Relaxed structures: Zr2IrAuSn2

One point defect at a time was put into Zr2IrAuSn2: Sn vacancy (10-fold site); Au vacancy. The perfect cell has 24 atoms. Its lattice was held, and the atoms relaxed.

A neutral Sn vacancy (10-fold site) in Zr2IrAuSn2 (R3m), 24-atom cell, relaxed in PBEsol (VASP):
{"group": "R3m", "cell": {"a": 9.019, "c": 22.025}, "sites": [["Au", "3a", 0, 0, 0.3724], ["Au", "9b", 0.0008, 0.5004, 0.3746], ["Ir", "3a", 0, 0, 0.8755], ["Ir", "9b", 0.1711, 0.3423, 0.2092], ["Sn", "3a", 0, 0, 0.7527], ["Sn", "9b", 0.0017, 0.5009, 0.7525], ["Sn", "9b", 0.1689, 0.3379, 0.5809], ["Zr", "3a", 0, 0, 0.505], ["Zr", "3a", 0, 0, 0.997], ["Zr", "9b", 0.0044, 0.5022, 0.9953], ["Zr", "9b", 0.1684, 0.3367, 0.838]]}

A neutral Au vacancy in Zr2IrAuSn2 (R3m), 24-atom cell, relaxed in PBEsol (VASP):
{"group": "R3m", "cell": {"a": 9.019, "c": 22.025}, "sites": [["Au", "9b", 0.0013, 0.5006, 0.8739], ["Ir", "3a", 0, 0, 0.3769], ["Ir", "9b", 0.1668, 0.3336, 0.7105], ["Sn", "3a", 0, 0, 0.2522], ["Sn", "3a", 0, 0, 0.7487], ["Sn", "9b", 0.0027, 0.5013, 0.7473], ["Sn", "9b", 0.1718, 0.3436, 0.5846], ["Zr", "3a", 0, 0, 0.4966], ["Zr", "3a", 0, 0, 0.9996], ["Zr", "9b", 0.0247, 0.5124, 0.4982], ["Zr", "9b", 0.167, 0.334, 0.3362]]}
